Relaxed structures: Co3Pd3In2Bi2

Biaxial strain was applied to Co3Pd3In2Bi2 in the (010) plane. Positive strain is tensile. Indices refer to the conventional cell of the ordered crystal (Pmm2). The atoms and the rest of the lattice relaxed, so that the only stress is the imposed one.

Co3Pd3In2Bi2 (Pmm2), -1% biaxial strain in the (010) plane, spin-polarized, relaxed in PBEsol:
{"group": "Pmm2", "cell": {"a": 4.344, "b": 5.33, "c": 7.532}, "sites": [["Bi", "1b", 0, 0.5, 0.3535], ["Bi", "1d", 0.5, 0.5, 0.8135], ["Co", "1d", 0.5, 0.5, 0.497], ["Co", "2g", 0, 0.2284, 0.6641], ["In", "1a", 0, 0, 0.9902], ["In", "1c", 0.5, 0, 0.5087], ["Pd", "1b", 0, 0.5, 0.0005], ["Pd", "2h", 0.5, 0.2469, 0.1708]]}

Co3Pd3In2Bi2 (Pmm2), +1% biaxial strain in the (010) plane, spin-polarized, relaxed in PBEsol:
{"group": "Pmm2", "cell": {"a": 4.432, "b": 5.271, "c": 7.684}, "sites": [["Bi", "1b", 0, 0.5, 0.3537], ["Bi", "1d", 0.5, 0.5, 0.8133], ["Co", "1d", 0.5, 0.5, 0.497], ["Co", "2g", 0, 0.2303, 0.6637], ["In", "1a", 0, 0, 0.9892], ["In", "1c", 0.5, 0, 0.5091], ["Pd", "1b", 0, 0.5, 0.0005], ["Pd", "2h", 0.5, 0.248, 0.1715]]}

Co3Pd3In2Bi2 (Pmm2), +2% biaxial strain in the (010) plane, spin-polarized, relaxed in PBEsol:
{"group": "Pmm2", "cell": {"a": 4.476, "b": 5.245, "c": 7.76}, "sites": [["Bi", "1b", 0, 0.5, 0.3539], ["Bi", "1d", 0.5, 0.5, 0.8132], ["Co", "1d", 0.5, 0.5, 0.4969], ["Co", "2g", 0, 0.2312, 0.6635], ["In", "1a", 0, 0, 0.9884], ["In", "1c", 0.5, 0, 0.5093], ["Pd", "1b", 0, 0.5, 0.0008], ["Pd", "2h", 0.5, 0.2484, 0.172]]}

Co3Pd3In2Bi2 (Pmm2), +2% biaxial strain in the (010) plane, other dimensions held, spin-polarized, relaxed in PBEsol:
{"group": "Pmm2", "cell": {"a": 4.476, "b": 5.299, "c": 7.76}, "sites": [["Bi", "1b", 0, 0.5, 0.354], ["Bi", "1d", 0.5, 0.5, 0.813], ["Co", "1d", 0.5, 0.5, 0.4969], ["Co", "2g", 0, 0.2289, 0.6636], ["In", "1a", 0, 0, 0.9898], ["In", "1c", 0.5, 0, 0.5083], ["Pd", "1b", 0, 0.5, 0.0004], ["Pd", "2h", 0.5, 0.2484, 0.1719]]}
